Relaxed structures: Ti2Ta2Ru3Cu

Films of Ti2Ta2Ru3Cu with (11-20) faces were cut to different thicknesses. Each has the bulk's composition, and bare surfaces. Indices refer to the conventional cell of the ordered crystal (R3m). On the cubic axes of the simpler crystal in which Cu and Ru aren't told apart, (11-20) is of the type {110}. The in-plane lattice was held at the bulk's, and all atoms relaxed.

Ti2Ta2Ru3Cu (R3m), relaxed in PBEsol:
{"group": "R3m", "cell": {"a": 4.367, "c": 21.446}, "sites": [["Cu", "3a", 0, 0, 0.3763], ["Ru", "3a", 0, 0, 0.1242], ["Ru", "3a", 0, 0, 0.625], ["Ru", "3a", 0, 0, 0.8747], ["Ta", "3a", 0, 0, 0.5004], ["Ta", "3a", 0, 0, 0.9992], ["Ti", "3a", 0, 0, 0.2503], ["Ti", "3a", 0, 0, 0.7498]]}

The (11-20) surface of Ti2Ta2Ru3Cu (R3m), 4.4 Å film, relaxed in r2SCAN:
16
Lattice="7.6282 0.0026 0 -2.5294 7.1716 0 0 0 15.1837" pbc="T T F"
Ti 3.808 5.381 6.445
Ti 1.315 1.774 6.501
Ta -1.231 3.605 6.463
Ta 3.745 0.022 6.552
Cu 6.332 0.914 6.63
Ru 1.263 4.487 6.629
Ru 3.923 2.723 6.746
Ru -1.31 6.204 6.743
Ru -0.045 2.618 8.441
Ru 2.659 6.309 8.437
Ru 2.527 0.902 8.554
Ta 2.48 3.607 8.632
Cu 5.067 4.5 8.553
Ta 0.034 0.019 8.721
Ti 5.073 1.795 8.739
Ti 0.05 5.36 8.683

The (11-20) surface of Ti2Ta2Ru3Cu (R3m), 4.4 Å film, relaxed in PBEsol:
16
Lattice="7.5803 -0.0002 0 -2.5161 7.1338 0 0 0 15.1837" pbc="T T F"
Ti 3.778 5.34 6.45
Ta 3.722 0.014 6.547
Ti 1.308 1.775 6.5
Ta -1.223 3.592 6.466
Cu 6.294 0.904 6.631
Ru 1.255 4.463 6.634
Ru 3.895 2.702 6.749
Ru -1.304 6.179 6.745
Ru -0.046 2.612 8.439
Ru 2.637 6.269 8.434
Ru 2.513 0.896 8.55
Ta 2.464 3.581 8.637
Cu 5.036 4.471 8.552
Ta 0.035 0.025 8.718
Ti 5.037 1.773 8.734
Ti 0.05 5.341 8.683

The (11-20) surface of Ti2Ta2Ru3Cu (R3m), 6.6 Å film, relaxed in r2SCAN:
24
Lattice="7.6282 0.0026 0 -2.5294 7.1716 0 0 0 17.3673" pbc="T T F"
Ti 1.353 1.834 6.411
Ti 3.815 5.304 6.407
Ta -1.22 3.625 6.468
Ta 1.206 7.156 6.509
Cu 6.328 0.907 6.595
Ru 1.269 4.498 6.638
Ru 3.916 2.692 6.667
Ru -1.308 6.227 6.673
Ru 2.538 0.899 8.684
Ti 5.077 1.851 8.684
Ru -0.015 2.649 8.684
Ta 2.548 3.6 8.684
Cu 5.082 4.495 8.684
Ti -0.013 5.365 8.684
Ru 2.552 6.344 8.684
Ta 5.092 7.16 8.684
Ru 3.916 2.692 10.7
Ru 1.269 4.498 10.73
Ru -1.308 6.227 10.694
Cu 6.328 0.907 10.773
Ta -1.22 3.625 10.899
Ta 1.206 7.156 10.859
Ti 1.353 1.834 10.956
Ti 3.815 5.304 10.961

The (11-20) surface of Ti2Ta2Ru3Cu (R3m), 6.6 Å film, relaxed in PBEsol:
24
Lattice="7.5803 -0.0002 0 -2.5161 7.1338 0 0 0 17.3673" pbc="T T F"
Ti 1.343 1.825 6.437
Ti 3.779 5.278 6.437
Ta -1.206 3.601 6.487
Ta 1.192 7.121 6.525
Cu 6.292 0.895 6.591
Ru 1.261 4.477 6.639
Ru 3.895 2.676 6.671
Ru -1.309 6.193 6.677
Ru 2.515 0.897 8.684
Ti 5.048 1.83 8.684
Ru -0.015 2.639 8.684
Ta 2.529 3.575 8.684
Cu 5.06 4.462 8.684
Ti -0.011 5.342 8.684
Ru 2.532 6.305 8.684
Ta 5.056 7.122 8.684
Ru 3.895 2.676 10.696
Ru 1.261 4.477 10.729
Ru -1.309 6.193 10.69
Cu 6.292 0.895 10.777
Ta 1.192 7.121 10.843
Ti 1.343 1.825 10.93
Ta -1.206 3.601 10.88
Ti 3.779 5.278 10.93

The (11-20) surface of Ti2Ta2Ru3Cu (R3m), 8.7 Å film, relaxed in r2SCAN:
32
Lattice="7.6282 0.0026 0 -2.5294 7.1716 0 0 0 19.551" pbc="T T F"
Ti 1.362 1.831 6.416
Ti 3.81 5.307 6.399
Ta -1.226 3.62 6.467
Ta 1.209 7.154 6.495
Cu 6.337 0.899 6.593
Ru 1.272 4.493 6.63
Ru 3.913 2.691 6.674
Ru -1.302 6.228 6.685
Cu 5.063 4.499 8.631
Ti -0.006 5.37 8.646
Ru 2.546 0.902 8.686
Ti 5.082 1.826 8.672
Ru -0.009 2.654 8.657
Ta 2.545 3.6 8.664
Ru 2.566 6.322 8.658
Ta 5.1 7.169 8.685
Ta 3.809 0.014 10.887
Cu 6.327 0.913 10.92
Ti 1.259 1.784 10.905
Ru 3.831 2.736 10.893
Ta 6.365 3.583 10.866
Ru 1.281 4.488 10.865
Ti 3.817 5.412 10.879
Ru -1.273 6.24 10.894
Ru 2.536 0.908 12.921
Ru -0.037 2.642 12.866
Ru 2.649 6.277 12.877
Cu 5.072 4.484 12.958
Ta 0.039 0.034 13.084
Ta 2.474 3.568 13.056
Ti 0.097 5.417 13.135
Ti 5.074 1.721 13.152

The (11-20) surface of Ti2Ta2Ru3Cu (R3m), 8.7 Å film, relaxed in PBEsol:
32
Lattice="7.5803 -0.0002 0 -2.5161 7.1338 0 0 0 19.551" pbc="T T F"
Ti 3.771 5.284 6.431
Ti 1.352 1.817 6.452
Ta -1.209 3.597 6.491
Ta 1.195 7.117 6.52
Cu 6.299 0.889 6.604
Ru 1.266 4.468 6.636
Ru 3.89 2.678 6.683
Ru -1.301 6.195 6.694
Cu 5.035 4.471 8.626
Ru 2.526 0.897 8.69
Ti 5.047 1.81 8.683
Ru -0.01 2.644 8.661
Ta 2.526 3.578 8.676
Ti -0.003 5.344 8.659
Ru 2.547 6.284 8.662
Ta -2.513 7.13 8.698
Ta 3.784 0.012 10.875
Cu 6.293 0.904 10.925
Ti 1.255 1.777 10.892
Ru 3.805 2.717 10.889
Ta -1.255 3.563 10.853
Ru 1.268 4.464 10.861
Ti 3.789 5.377 10.868
Ru -1.268 6.211 10.89
Ru 2.524 0.902 12.915
Ru -0.043 2.628 12.857
Cu 5.041 4.456 12.947
Ru 2.632 6.245 12.868
Ta 2.453 3.55 13.031
Ta 0.049 0.03 13.06
Ti 5.029 1.717 13.12
Ti 0.093 5.384 13.099

The (11-20) surface of Ti2Ta2Ru3Cu (R3m), 10.9 Å film, relaxed in r2SCAN:
40
Lattice="7.6282 0.0026 0 -2.5294 7.1716 0 0 0 21.7347" pbc="T T F"
Ti 1.361 1.836 6.398
Ti 3.817 5.302 6.385
Ta -1.222 3.622 6.462
Ta 1.209 7.149 6.495
Cu 6.337 0.899 6.589
Ru 1.277 4.491 6.631
Ru 3.918 2.693 6.674
Ru -1.296 6.227 6.679
Cu 5.063 4.501 8.629
Ti -0.007 5.362 8.649
Ru 2.548 0.902 8.676
Ti 5.086 1.827 8.664
Ru -0.008 2.656 8.66
Ta 2.543 3.601 8.661
Ru 2.568 6.321 8.662
Ta -2.526 7.17 8.673
Ta 3.805 0.005 10.867
Cu 6.31 0.892 10.867
Ti 1.254 1.79 10.867
Ru 3.835 2.704 10.867
Ta -1.265 3.586 10.867
Ru 1.276 4.488 10.867
Ti 3.828 5.386 10.867
Ru -1.269 6.264 10.867
Ru 2.548 0.902 13.058
Ti 5.086 1.827 13.07
Ru -0.008 2.656 13.075
Ta 2.543 3.601 13.073
Cu 5.063 4.501 13.105
Ti -0.007 5.362 13.086
Ru 2.568 6.321 13.073
Ta -2.526 7.17 13.061
Cu 6.337 0.899 15.145
Ru 3.918 2.693 15.06
Ru 1.277 4.491 15.103
Ru -1.296 6.227 15.055
Ta 1.209 7.149 15.24
Ti 1.361 1.836 15.336
Ta -1.222 3.622 15.273
Ti 3.817 5.302 15.35

The (11-20) surface of Ti2Ta2Ru3Cu (R3m), 10.9 Å film, relaxed in PBEsol:
40
Lattice="7.5803 -0.0002 0 -2.5161 7.1338 0 0 0 21.7347" pbc="T T F"
Ti 1.35 1.828 6.435
Ti 3.782 5.274 6.424
Ta -1.208 3.604 6.488
Ta 1.197 7.109 6.519
Cu 6.3 0.89 6.6
Ru 1.27 4.468 6.643
Ru 3.893 2.676 6.689
Ru -1.294 6.198 6.693
Cu 5.038 4.471 8.641
Ta 0.006 0.001 8.689
Ru 2.529 0.897 8.685
Ti 5.05 1.81 8.677
Ru -0.011 2.646 8.668
Ta 2.524 3.577 8.68
Ti -0.004 5.337 8.666
Ru 2.55 6.283 8.671
Ta 3.776 0 10.867
Cu 6.268 0.887 10.867
Ti 1.249 1.784 10.867
Ru 3.815 2.684 10.867
Ta -1.253 3.567 10.867
Ru 1.265 4.463 10.867
Ti 3.796 5.356 10.867
Ru -1.269 6.23 10.867
Ta 0.006 0.001 13.045
Ru 2.529 0.897 13.049
Ti 5.05 1.81 13.058
Ru -0.011 2.646 13.067
Ta 2.524 3.577 13.055
Cu 5.038 4.471 13.093
Ti -0.004 5.337 13.068
Ru 2.55 6.283 13.063
Ru 3.893 2.676 15.045
Ru -1.294 6.198 15.042
Cu 6.3 0.89 15.134
Ru 1.27 4.468 15.092
Ta -1.208 3.604 15.246
Ta 1.197 7.109 15.216
Ti 1.35 1.828 15.3
Ti 3.782 5.274 15.311
